Relaxed structures: LiHTe

Biaxial strain was applied to LiHTe in the (100) plane. Positive strain is tensile. The atoms and the rest of the lattice relaxed, so that the only stress is the imposed one.

LiHTe (Pmc21), relaxed in rev-vdW-DF2 (CP2K):
{"group": "Pmc2_1", "cell": {"a": 6.752, "b": 4.505, "c": 9.007}, "sites": [["H", "2a", 0, 0.0165, 0.4446], ["H", "2b", 0.5, 0.0998, 0.0092], ["Li", "4c", 0.25, 0.4815, 0.7436], ["Te", "2a", 0, 0.018, 0.2566], ["Te", "2b", 0.5, 0.4746, 0.995]]}

LiHTe (Pmc21), +0.75% biaxial strain in the (100) plane, relaxed in PBEsol (VASP):
{"group": "Pmc2_1", "cell": {"a": 6.727, "b": 4.478, "c": 8.951}, "sites": [["H", "2a", 0, 0.0131, 0.4468], ["H", "2b", 0.5, 0.0904, 0.0078], ["Li", "4c", 0.25, 0.4822, 0.7427], ["Te", "2a", 0, 0.0178, 0.2587], ["Te", "2b", 0.5, 0.4653, 0.9939]]}

LiHTe (Pmc21), +0.75% biaxial strain in the (100) plane, relaxed in rev-vdW-DF2 (CP2K):
{"group": "Pmc2_1", "cell": {"a": 6.71, "b": 4.538, "c": 9.072}, "sites": [["H", "2a", 0, 0.0143, 0.4435], ["H", "2b", 0.5, 0.1037, 0.0079], ["Li", "4c", 0.2499, 0.4835, 0.7443], ["Te", "2a", 0, 0.0159, 0.2569], ["Te", "2b", 0.5, 0.476, 0.9957]]}

LiHTe (Pmc21), +1.5% biaxial strain in the (100) plane, relaxed in PBEsol (VASP):
{"group": "Pmc2_1", "cell": {"a": 6.675, "b": 4.512, "c": 9.018}, "sites": [["H", "2a", 0, 0.0173, 0.445], ["H", "2b", 0.5, 0.0952, 0.0102], ["Li", "4c", 0.25, 0.478, 0.7426], ["Te", "2a", 0, 0.0218, 0.2584], ["Te", "2b", 0.5, 0.4669, 0.9939]]}

LiHTe (Pmc21), +1.5% biaxial strain in the (100) plane, relaxed in rev-vdW-DF2 (CP2K):
{"group": "Pmc2_1", "cell": {"a": 6.667, "b": 4.572, "c": 9.139}, "sites": [["H", "2a", 0, 0.0057, 0.4427], ["H", "2b", 0.5, 0.1072, 0.0033], ["Li", "4c", 0.2499, 0.4922, 0.746], ["Te", "2a", 0, 0.0078, 0.2575], ["Te", "2b", 0.5, 0.4775, 0.9972]]}

LiHTe (Pmc21), +2.25% biaxial strain in the (100) plane, relaxed in PBEsol (VASP):
{"group": "Pmc2_1", "cell": {"a": 6.629, "b": 4.545, "c": 9.084}, "sites": [["H", "2a", 0, 0.0129, 0.444], ["H", "2b", 0.5, 0.0994, 0.0079], ["Li", "4c", 0.25, 0.4826, 0.7435], ["Te", "2a", 0, 0.0173, 0.2589], ["Te", "2b", 0.5, 0.4688, 0.9948]]}

LiHTe (Pmc21), +2.25% biaxial strain in the (100) plane, relaxed in rev-vdW-DF2 (CP2K):
{"group": "Pmc2_1", "cell": {"a": 6.624, "b": 4.606, "c": 9.207}, "sites": [["H", "2a", 0, 0.0001, 0.9418], ["H", "2b", 0.5, 0.1109, 0.0001], ["Li", "4c", 0.2499, 0.4988, 0.7472], ["Te", "2a", 0, 0.0019, 0.258], ["Te", "2b", 0.5, 0.4786, 0.9983]]}

LiHTe (Pmc21), +2.25% biaxial strain in the (100) plane, other dimensions held, relaxed in PBEsol (VASP):
{"group": "Pmc2_1", "cell": {"a": 6.772, "b": 4.545, "c": 9.084}, "sites": [["H", "2a", 0, 0.0143, 0.4434], ["H", "2b", 0.5, 0.1009, 0.0085], ["Li", "4c", 0.25, 0.482, 0.7438], ["Te", "2a", 0, 0.0179, 0.2582], ["Te", "2b", 0.5, 0.4702, 0.995]]}

LiHTe (Pmc21), +2.25% biaxial strain in the (100) plane, other dimensions held, relaxed in rev-vdW-DF2 (CP2K):
{"group": "Pmc2_1", "cell": {"a": 6.755, "b": 4.606, "c": 9.207}, "sites": [["H", "2a", 0, 0.0113, 0.4409], ["H", "2b", 0.5, 0.1113, 0.0061], ["Li", "4c", 0.2499, 0.4867, 0.7458], ["Te", "2a", 0, 0.0128, 0.2571], ["Te", "2b", 0.5, 0.4785, 0.997]]}
